Relaxed structures: PbZnSeTe

Sheets with different numbers of (0001) layers were taken from layered PbZnSeTe, stacked as in the bulk. Indices refer to the conventional cell of the ordered crystal (P3m1). Each sheet stands free in vacuum, and its atoms and in-plane lattice relaxed.

PbZnSeTe (P3m1), relaxed in HSE06+D3 (VASP):
{"group": "P3m1", "cell": {"a": 4.2, "c": 16.828}, "sites": [["Pb", "1a", 0, 0, 0.0585], ["Pb", "1c", "2/3", "1/3", 0.4357], ["Se", "1b", "1/3", "2/3", 0.3517], ["Se", "1c", "2/3", "1/3", 0.8607], ["Te", "1b", "1/3", "2/3", 0.6518], ["Te", "1c", "2/3", "1/3", 0.1587], ["Zn", "1a", 0, 0, 0.873], ["Zn", "1c", "2/3", "1/3", 0.6099]]}

PbZnSeTe (P3m1), relaxed in rVV10 (our DFT code):
{"group": "P3m1", "cell": {"a": 4.275, "c": 16.476}, "sites": [["Pb", "1a", 0, 0, 0.0608], ["Pb", "1c", "2/3", "1/3", 0.4319], ["Se", "1b", "1/3", "2/3", 0.3429], ["Se", "1c", "2/3", "1/3", 0.8561], ["Te", "1b", "1/3", "2/3", 0.6558], ["Te", "1c", "2/3", "1/3", 0.1657], ["Zn", "1a", 0, 0, 0.8756], ["Zn", "1c", "2/3", "1/3", 0.6112]]}

PbZnSeTe (P3m1), relaxed in r2SCAN+D3(BJ) (our DFT code):
{"group": "P3m1", "cell": {"a": 4.189, "c": 16.524}, "sites": [["Pb", "1a", 0, 0, 0.0571], ["Pb", "1c", "2/3", "1/3", 0.4362], ["Se", "1b", "1/3", "2/3", 0.3494], ["Se", "1c", "2/3", "1/3", 0.8591], ["Te", "1b", "1/3", "2/3", 0.6536], ["Te", "1c", "2/3", "1/3", 0.1602], ["Zn", "1a", 0, 0, 0.8739], ["Zn", "1c", "2/3", "1/3", 0.6105]]}

A sheet of PbZnSeTe (P3m1), 1 layer, relaxed in HSE06+D3 (VASP):
4
Lattice="4.2638 0 0 -2.1319 3.6926 0 0 0 18.1545" pbc="T T F"
Se 2.132 1.231 6.583
Pb 0 2.462 7.96
Zn 0 2.462 10.923
Te 2.132 1.231 11.575

A sheet of PbZnSeTe (P3m1), 1 layer, relaxed in rVV10 (our DFT code):
4
Lattice="4.3126 0 0 -2.1563 3.7348 0 0 0 18.1545" pbc="T T F"
Se 2.156 1.245 6.526
Pb 0 2.49 7.959
Zn 0 2.49 10.923
Te 2.156 1.245 11.633

A sheet of PbZnSeTe (P3m1), 1 layer, relaxed in r2SCAN+D3(BJ) (our DFT code):
4
Lattice="4.2448 0 0 -2.1224 3.6761 0 0 0 18.1545" pbc="T T F"
Se 2.122 1.225 6.589
Pb 0 2.451 7.992
Zn 0 2.451 10.896
Te 2.122 1.225 11.564

A sheet of PbZnSeTe (P3m1), 2 layers, relaxed in HSE06+D3 (VASP):
8
Lattice="4.1989 0 0 -2.0994 3.6363 0 0 0 26.5597" pbc="T T F"
Se 2.099 1.212 6.5
Pb 0 2.424 7.913
Zn 0 2.424 10.85
Te 2.099 1.212 11.556
Se 0 2.424 15.066
Zn 0 0 15.283
Pb 0 0 18.406
Te 0 2.424 20.096

A sheet of PbZnSeTe (P3m1), 2 layers, relaxed in rVV10 (our DFT code):
8
Lattice="4.2564 0 0 -2.1282 3.6861 0 0 0 26.5597" pbc="T T F"
Se 2.128 1.229 6.473
Pb 0 2.457 7.938
Zn 0 2.457 10.883
Te 2.128 1.229 11.646
Se 0 2.457 14.963
Zn 0 0 15.306
Pb 0 0 18.362
Te 0 2.457 20.1

A sheet of PbZnSeTe (P3m1), 2 layers, relaxed in r2SCAN+D3(BJ) (our DFT code):
8
Lattice="4.1833 0 0 -2.0916 3.6228 0 0 0 26.5597" pbc="T T F"
Se 2.092 1.208 6.567
Pb 0 2.415 8.005
Zn 0 2.415 10.885
Te 2.092 1.208 11.608
Se 0 2.415 15.017
Zn 0 0 15.267
Pb 0 0 18.306
Te 0 2.415 20.015

A sheet of PbZnSeTe (P3m1), 3 layers, relaxed in HSE06+D3 (VASP):
12
Lattice="4.2208 0 0 -2.1104 3.6553 0 0 0 34.642" pbc="T T F"
Se 2.11 1.218 6.415
Pb 0 2.437 7.816
Zn 0 2.437 10.755
Te 2.11 1.218 11.442
Se 0 2.437 14.991
Zn 0 0 15.172
Pb 0 0 18.311
Te 0 2.437 19.989
Se 2.11 1.218 23.246
Pb 0 2.437 24.648
Zn 0 2.437 27.588
Te 2.11 1.218 28.287

A sheet of PbZnSeTe (P3m1), 3 layers, relaxed in rVV10 (our DFT code):
12
Lattice="4.2869 0 0 -2.1435 3.7126 0 0 0 34.642" pbc="T T F"
Se 2.143 1.238 6.53
Pb 0 2.475 7.976
Zn 0 2.475 10.926
Te 2.143 1.238 11.664
Se 0 2.475 14.998
Zn 0 0 15.25
Pb 0 0 18.329
Te 0 2.475 20.054
Se 2.143 1.238 22.979
Pb 0 2.475 24.436
Zn 0 2.475 27.394
Te 2.143 1.238 28.126

A sheet of PbZnSeTe (P3m1), 3 layers, relaxed in r2SCAN+D3(BJ) (our DFT code):
12
Lattice="4.2075 0 0 -2.1038 3.6438 0 0 0 34.642" pbc="T T F"
Se 2.104 1.215 6.603
Pb 0 2.429 8.026
Zn 0 2.429 10.912
Te 2.104 1.215 11.61
Se 0 2.429 15.014
Zn 0 0 15.221
Pb 0 0 18.261
Te 0 2.429 19.957
Se 2.104 1.215 23.074
Pb 0 2.429 24.5
Zn 0 2.429 27.391
Te 2.104 1.215 28.094
